Crystal record: MgPtP (P-6m2)

This crystal was built from MgNiP (P-6m2) by replacing Ni by Pt.

Method
Structure relaxed by r2SCAN in our DFT code. Relaxed separately: PBEsol (our DFT code).

Computing times, on virtual CPUs of a shared AMD EPYC server
Method | k-points | One run
r2SCAN (our DFT code) | 11×11×10 | 28 s on 1 CPU
r2SCAN (VASP) | 11×11×10 | not given
PBEsol (our DFT code) | 11×11×10 | 20 s on 1 CPU
TM (VASP) | 11×11×10 | not given
SCAN (GPAW) | 11×11×10 | not given
HSE06 (our DFT code) | 9×9×8 | 39 s on 2 CPUs
RPA@r2SCAN (VASP) | n/a | not given
One run is the wall time to compute the 3-atom cell from scratch, at fixed geometry with those k-points, plus any analysis of its bands, orbitals and charges, which differs between methods. The RPA's time for a cell covers about twenty starts of its program, on the primitive cell and several k-meshes, which count as one run.

A machine-learned potential finds that this structure, once disturbed, distorts and gains at least 47 meV per atom. The formation energy's elemental references include orthorhombic P. The plasma energy is the unscreened one, from the bands' slopes on the Fermi surface, which was sampled on a fine grid of its own, and not on the k-mesh. It is not the plasmon's energy, which is shifted by transitions between bands. Among metals that have been measured, Drude fits to optical data mostly come within 10% of such values for simple and noble metals. They are up to about 40% lower for transition metals and their compounds, and lower still for strongly correlated ones. The mean over directions is a root mean square, and can be far from the value in any one direction: here the values in the basal plane and along c differ by a factor of up to 1.5. Spin-orbit coupling can matter with Pt: in tests on metals with 5d elements, it lowered the plasma energy by 5% typically and 17% at most. The product ρλ of resistivity and mean free path follows from the Fermi surface alone, which was sampled on a fine grid of its own, and not on the k-mesh. It assumes one mean free path λ for all electrons, and gives neither ρ nor λ by itself. The smaller it is, the less resistivity a thin film's or wire's surfaces add. As a guide to real films it is rough: among metals that have been measured, fits to resistivity against thickness match it for some, and are larger for most, at times tenfold. The mean over directions is a harmonic one, and can be far from the value in any one direction: here the values in the basal plane and along c differ by a factor of up to 1.6. Spin-orbit coupling can matter with Pt: in tests on W and Pt, it raised ρλ by 10 to 25%.

Structure
The crystal is hexagonal (P-6m2). Its primitive cell in POSCAR format:
MgPtP
1.0
3.9865 0 0
-1.9932 3.4524 0
0 0 3.7003
Mg P Pt
1 1 1
Direct
0 0 0
0.6667 0.3333 0.5
0.3333 0.6667 0.5

Properties
Method | Formation energy (eV/atom) | Volume per atom (Å³) | Drude plasma energy (mean over directions), in eV | Resistivity times mean free path, ρλ (mean over directions), in 10⁻¹⁶ Ω m²
r2SCAN | −0.725 | 16.98 | 6.47 | 11.27
PBEsol | −0.668 | 16.72 | 6.32 | 10.99

It has no band gap in r2SCAN, and the states at the Fermi level are mainly P p and Pt d. It has none in HSE06 either.

Stability
At 0 K, PBEsol finds no imaginary vibration at the zone centre, though the machine-learned potential SevenNet-l3i5 finds it unstable, with imaginary vibration at the zone centre (down to 26i cm⁻¹). The RPA's numerical error is about 5 meV per atom in a crystal with a clear gap and 15 in one without, or at times three times that, so it doesn't resolve smaller differences. In RPA@r2SCAN (VASP), at the r2SCAN geometry, this crystal's formation energy from the elements is −0.610 eV/atom.